Relaxed structures: InSe

Biaxial strain was applied to InSe in the (0001) plane. Positive strain is tensile. The atoms and the rest of the lattice relaxed, so that the only stress is the imposed one.

InSe (P-6m2), -3% biaxial strain in the (0001) plane, relaxed in PBE+D3(BJ) (GPAW):
{"group": "P-6m2", "cell": {"a": 3.904, "c": 16.912}, "sites": [["In", "2g", 0, 0, 0.418], ["In", "2h", "1/3", "2/3", 0.082], ["Se", "2h", "1/3", "2/3", 0.338], ["Se", "2i", "2/3", "1/3", 0.1621]]}

InSe (P-6m2), -1.5% biaxial strain in the (0001) plane, relaxed in PBE+D3(BJ) (GPAW):
{"group": "P-6m2", "cell": {"a": 3.964, "c": 16.738}, "sites": [["In", "2g", 0, 0, 0.417], ["In", "2h", "1/3", "2/3", 0.083], ["Se", "2h", "1/3", "2/3", 0.3382], ["Se", "2i", "2/3", "1/3", 0.1619]]}

InSe (P-6m2), +1.5% biaxial strain in the (0001) plane, relaxed in PBE+D3(BJ) (GPAW):
{"group": "P-6m2", "cell": {"a": 4.085, "c": 16.361}, "sites": [["In", "2g", 0, 0, 0.4148], ["In", "2h", "1/3", "2/3", 0.0852], ["Se", "2h", "1/3", "2/3", 0.3385], ["Se", "2i", "2/3", "1/3", 0.1616]]}

InSe (P-6m2), +3% biaxial strain in the (0001) plane, relaxed in PBE+D3(BJ) (GPAW):
{"group": "P-6m2", "cell": {"a": 4.146, "c": 16.132}, "sites": [["In", "2g", 0, 0, 0.4135], ["In", "2h", "1/3", "2/3", 0.0865], ["Se", "2h", "1/3", "2/3", 0.3384], ["Se", "2i", "2/3", "1/3", 0.1617]]}

InSe (P-6m2), +3% biaxial strain in the (0001) plane, other dimensions held, relaxed in PBE+D3(BJ) (GPAW):
{"group": "P-6m2", "cell": {"a": 4.146, "c": 16.555}, "sites": [["In", "2g", 0, 0, 0.4153], ["In", "2h", "1/3", "2/3", 0.0847], ["Se", "2h", "1/3", "2/3", 0.3414], ["Se", "2i", "2/3", "1/3", 0.1586]]}
